BaCa2ZnSnSiO8 (P3)

This crystal was modelled from BaCa2MgSi2O8 (P-3) by replacing 50% of the Si by Sn in an ordered pattern, then replacing Mg by Zn.

Method
The geometry is from r2SCAN (VASP, 520 eV cutoff) under symmetry constraints. Single-point runs followed with the hybrid HSE06 (VASP). Values from PBEsol (VASP) and the machine-learned potential MACE-MPA-0 follow a separate relaxation.

Computing times, on virtual CPUs of a shared Intel Xeon server
Method | k-points | One run
r2SCAN (VASP) | 6×6×4 | not given
r2SCAN (GPAW) | 6×6×4 | 10 min on 8 CPUs
PBEsol (VASP) | 6×6×4 | not given
mTASK (VASP) | 6×6×4 | not given
HSE06 (VASP) | 6×6×4 | not given
HSE06+BSE (VASP) | 5×5×3 | not given
MACE-MPA-0 | n/a | under 1 s on 1 CPU
One run is the wall time to compute the 14-atom cell from scratch, at fixed geometry with those k-points, plus any analysis of its bands, orbitals and charges, which differs between methods. HSE06 (VASP) takes its exact exchange from every second k-point along each axis. The time of a method with +BSE in its name includes its semilocal bands and screening, but not the run whose gap it borrows.

A machine-learned potential finds that this structure, once disturbed, distorts and gains at least 42 meV per atom.

Structure
The crystal is trigonal, P3 (No. 143), with a = 5.583 Å, c = 7.058 Å. Its sites are O 1b (1/3, 2/3, 0.060), 1c (2/3, 1/3, 0.990), 3d (0.0729, 0.3278, 0.661), 3d (0.3612, 0.2461, 0.315); Zn 1a (0, 0, 0.490); Sn 1b (1/3, 2/3, 0.793); Si 1c (2/3, 1/3, 0.221); Ca 1b (1/3, 2/3, 0.363), 1c (2/3, 1/3, 0.640); Ba 1a (0, 0, 0.014). Ca has 4 O at 2.14 to 2.47 Å.

Properties
Property | r2SCAN | HSE06 | PBEsol | MACE-MPA-0
Band gap (eV) | 3.49 | 4.57 | 2.82 | n/a
Formation energy (eV/atom) | −2.646 | n/a | −2.477 | −2.518
Volume per atom (Å³) | 13.61 | n/a | 13.44 | 14.19
Harmonic-mean electron mass (m_e) | 0.470 | n/a | 0.440 | n/a

In r2SCAN the gap is indirect; the valence edge is mainly O p; the conduction edge is mainly O p, Sn s and O s. Excitons were added by the Bethe-Salpeter equation (HSE06+BSE, in VASP), on PBEsol bands moved rigidly to the gap of HSE06. The equation's k-mesh and limited bands can put its refractive index 5% off, or 10% near the absorption edge. HSE06's gap is often 1 to 3 eV too narrow in a wide-gap crystal, and about 1 eV in a thin film, which puts the excitons too low by as much, and an index up to 15% too high. In HSE06+BSE, the mean refractive index at 589 nm is 2.01.

Stability
At 0 K, MACE-MPA-0 finds it unstable, with imaginary vibration at the zone centre (down to 60i cm⁻¹).